Relaxed structures: Co6Pd

The amount of Ni in Co6Pd was varied, by putting it in place of one Co atom (site 1 of 3) in cells of 28 and 7 atoms. In each cell the atoms and the lattice relaxed.

Co6Pd (R-3m), spin-polarized, relaxed in r2SCAN:
{"group": "R-3m", "cell": {"a": 2.545, "c": 43.135}, "sites": [["Co", "6c", 0, 0, 0.1435], ["Co", "6c", 0, 0, 0.2819], ["Co", "6c", 0, 0, 0.4302], ["Pd", "3a", 0, 0, 0]]}

Ni substituting for Co (site 1 of 3) in Co6Pd (R-3m), 4.17% Ni, spin-polarized, relaxed in r2SCAN:
{"group": "R3m", "cell": {"a": 5.08, "c": 43.181}, "sites": [["Co", "3a", 0, 0, 0.0698], ["Co", "3a", 0, 0, 0.218], ["Co", "3a", 0, 0, 0.3562], ["Co", "3a", 0, 0, 0.6436], ["Co", "3a", 0, 0, 0.7818], ["Co", "9b", 0.0001, 0.5001, 0.0697], ["Co", "9b", 0.0002, 0.5001, 0.2182], ["Co", "9b", 0.0006, 0.5003, 0.7819], ["Co", "9b", 0.001, 0.5005, 0.6435], ["Co", "9b", 0.1667, 0.3334, 0.6897], ["Co", "9b", 0.1668, 0.3336, 0.2636], ["Ni", "3a", 0, 0, 0.9303], ["Pd", "3a", 0, 0, 0.5002], ["Pd", "9b", 0.0001, 0.5, 0.5]]}

Ni substituting for Co (site 1 of 3) in Co6Pd (R-3m), 4.17% Ni, spin-polarized, relaxed in PBEsol:
{"group": "R3m", "cell": {"a": 5.037, "c": 42.664}, "sites": [["Co", "3a", 0, 0, 0.0697], ["Co", "3a", 0, 0, 0.2183], ["Co", "3a", 0, 0, 0.3562], ["Co", "3a", 0, 0, 0.6436], ["Co", "3a", 0, 0, 0.7816], ["Co", "9b", 0.0002, 0.5001, 0.9304], ["Co", "9b", 0.0003, 0.5001, 0.0697], ["Co", "9b", 0.0003, 0.5002, 0.7816], ["Co", "9b", 0.0006, 0.5003, 0.3562], ["Co", "9b", 0.001, 0.5005, 0.6439], ["Co", "9b", 0.0016, 0.5008, 0.2183], ["Ni", "3a", 0, 0, 0.9304], ["Pd", "3a", 0, 0, 0.5001], ["Pd", "9b", 0, 0.5, 0.5]]}

Ni substituting for Co (site 1 of 3) in Co6Pd (R-3m), 16.7% Ni, spin-polarized, relaxed in r2SCAN:
7
Lattice="-2.5375 0 0 1.2688 -2.1976 0 1.2688 0.7325 14.387" pbc="T T T"
Co 0 -1.465 2.226
Co -1.269 -0.733 4.186
Co 0 0 6.205
Co 0 -1.465 8.18
Ni 1.269 -0.733 10.191
Co 0 0 12.175
Pd -1.269 0.733 14.385

Ni substituting for Co (site 1 of 3) in Co6Pd (R-3m), 16.7% Ni, spin-polarized, relaxed in PBEsol:
7
Lattice="-2.515 0 0 1.2575 -2.178 0 1.2575 0.726 14.247" pbc="T T T"
Pd 0 0 0.002
Co 0 -1.452 2.21
Co -1.257 -0.726 4.143
Co 0 0 6.146
Co 0 -1.452 8.092
Ni 1.257 -0.726 10.094
Co 0 0 12.054
